Relaxed structures: RuFe2ZnC

Hydrostatic pressure was applied to RuFe2ZnC. The atoms and the lattice relaxed at each pressure.

RuFe2ZnC (P4/mmm), spin-polarized, relaxed in BLYP (Quantum ESPRESSO):
{"group": "P4/mmm", "cell": {"a": 3.872, "c": 4.079}, "sites": [["C", "1b", 0, 0, 0.5], ["Fe", "2e", 0, 0.5, 0.5], ["Ru", "1a", 0, 0, 0], ["Zn", "1c", 0.5, 0.5, 0]]}

RuFe2ZnC (P4/mmm), spin-polarized, relaxed in TM (VASP):
{"group": "P4/mmm", "cell": {"a": 3.774, "c": 3.979}, "sites": [["C", "1b", 0, 0, 0.5], ["Fe", "2e", 0, 0.5, 0.5], ["Ru", "1a", 0, 0, 0], ["Zn", "1c", 0.5, 0.5, 0]]}

RuFe2ZnC (P4/mmm), spin-polarized, relaxed in r2SCAN (GPAW):
{"group": "P4/mmm", "cell": {"a": 3.829, "c": 3.993}, "sites": [["C", "1b", 0, 0, 0.5], ["Fe", "2e", 0, 0.5, 0.5], ["Ru", "1a", 0, 0, 0], ["Zn", "1c", 0.5, 0.5, 0]]}

RuFe2ZnC (P4/mmm), at 5 GPa, spin-polarized, relaxed in PBEsol (VASP):
{"group": "P4/mmm", "cell": {"a": 3.736, "c": 3.944}, "sites": [["C", "1b", 0, 0, 0.5], ["Fe", "2e", 0, 0.5, 0.5], ["Ru", "1a", 0, 0, 0], ["Zn", "1c", 0.5, 0.5, 0]]}

RuFe2ZnC (P4/mmm), at 5 GPa, spin-polarized, relaxed in TM (VASP):
{"group": "P4/mmm", "cell": {"a": 3.748, "c": 3.956}, "sites": [["C", "1b", 0, 0, 0.5], ["Fe", "2e", 0, 0.5, 0.5], ["Ru", "1a", 0, 0, 0], ["Zn", "1c", 0.5, 0.5, 0]]}

RuFe2ZnC (P4/mmm), at 5 GPa, spin-polarized, relaxed in r2SCAN (GPAW):
{"group": "P4/mmm", "cell": {"a": 3.794, "c": 3.969}, "sites": [["C", "1b", 0, 0, 0.5], ["Fe", "2e", 0, 0.5, 0.5], ["Ru", "1a", 0, 0, 0], ["Zn", "1c", 0.5, 0.5, 0]]}

RuFe2ZnC (P4/mmm), at 10 GPa, spin-polarized, relaxed in PBEsol (VASP):
{"group": "P4/mmm", "cell": {"a": 3.709, "c": 3.923}, "sites": [["C", "1b", 0, 0, 0.5], ["Fe", "2e", 0, 0.5, 0.5], ["Ru", "1a", 0, 0, 0], ["Zn", "1c", 0.5, 0.5, 0]]}

RuFe2ZnC (P4/mmm), at 10 GPa, spin-polarized, relaxed in TM (VASP):
{"group": "P4/mmm", "cell": {"a": 3.723, "c": 3.934}, "sites": [["C", "1b", 0, 0, 0.5], ["Fe", "2e", 0, 0.5, 0.5], ["Ru", "1a", 0, 0, 0], ["Zn", "1c", 0.5, 0.5, 0]]}

RuFe2ZnC (P4/mmm), at 10 GPa, spin-polarized, relaxed in r2SCAN (GPAW):
{"group": "P4/mmm", "cell": {"a": 3.763, "c": 3.947}, "sites": [["C", "1b", 0, 0, 0.5], ["Fe", "2e", 0, 0.5, 0.5], ["Ru", "1a", 0, 0, 0], ["Zn", "1c", 0.5, 0.5, 0]]}

RuFe2ZnC (P4/mmm), at 15 GPa, spin-polarized, relaxed in PBEsol (VASP):
{"group": "P4/mmm", "cell": {"a": 3.683, "c": 3.902}, "sites": [["C", "1b", 0, 0, 0.5], ["Fe", "2e", 0, 0.5, 0.5], ["Ru", "1a", 0, 0, 0], ["Zn", "1c", 0.5, 0.5, 0]]}

RuFe2ZnC (P4/mmm), at 15 GPa, spin-polarized, relaxed in BLYP (Quantum ESPRESSO):
{"group": "P4/mmm", "cell": {"a": 3.773, "c": 3.998}, "sites": [["C", "1b", 0, 0, 0.5], ["Fe", "2e", 0, 0.5, 0.5], ["Ru", "1a", 0, 0, 0], ["Zn", "1c", 0.5, 0.5, 0]]}

RuFe2ZnC (P4/mmm), at 15 GPa, spin-polarized, relaxed in TM (VASP):
{"group": "P4/mmm", "cell": {"a": 3.7, "c": 3.913}, "sites": [["C", "1b", 0, 0, 0.5], ["Fe", "2e", 0, 0.5, 0.5], ["Ru", "1a", 0, 0, 0], ["Zn", "1c", 0.5, 0.5, 0]]}

RuFe2ZnC (P4/mmm), at 15 GPa, spin-polarized, relaxed in r2SCAN (GPAW):
{"group": "P4/mmm", "cell": {"a": 3.736, "c": 3.926}, "sites": [["C", "1b", 0, 0, 0.5], ["Fe", "2e", 0, 0.5, 0.5], ["Ru", "1a", 0, 0, 0], ["Zn", "1c", 0.5, 0.5, 0]]}
